Relaxed structures: V4CrTe4

In V4CrTe4, every Te atom was replaced by S or Se. Each began in the structure of V4CrTe4, and the atoms and the lattice relaxed within its symmetry.

V4CrS4 (I4/m), relaxed in PBEsol (VASP):
{"group": "I4/m", "cell": {"a": 8.772, "c": 3.131}, "sites": [["Cr", "2a", 0, 0, 0], ["S", "8h", 0.0617, 0.2722, 0], ["V", "8h", 0.1205, 0.7995, 0.5]]}

V4CrSe4 (I4/m), relaxed in PBEsol (VASP):
{"group": "I4/m", "cell": {"a": 8.812, "c": 3.739}, "sites": [["Cr", "2a", 0, 0, 0], ["Se", "8h", 0.0643, 0.2739, 0], ["V", "8h", 0.103, 0.8304, 0.5]]}

V4CrSe4 (I4/m), held on the lattice of V4CrTe4, relaxed in r2SCAN (VASP):
{"group": "I4/m", "cell": {"a": 9.598, "c": 4.019}, "sites": [["Cr", "2a", 0, 0, 0], ["Se", "8h", 0.0721, 0.2525, 0], ["V", "8h", 0.0867, 0.8444, 0.5]]}

V4CrSe4 (I4/m), held on the lattice of V4CrTe4, relaxed in PBEsol (VASP):
{"group": "I4/m", "cell": {"a": 9.383, "c": 3.971}, "sites": [["Cr", "2a", 0, 0, 0], ["Se", "8h", 0.0712, 0.2557, 0], ["V", "8h", 0.0907, 0.8406, 0.5]]}
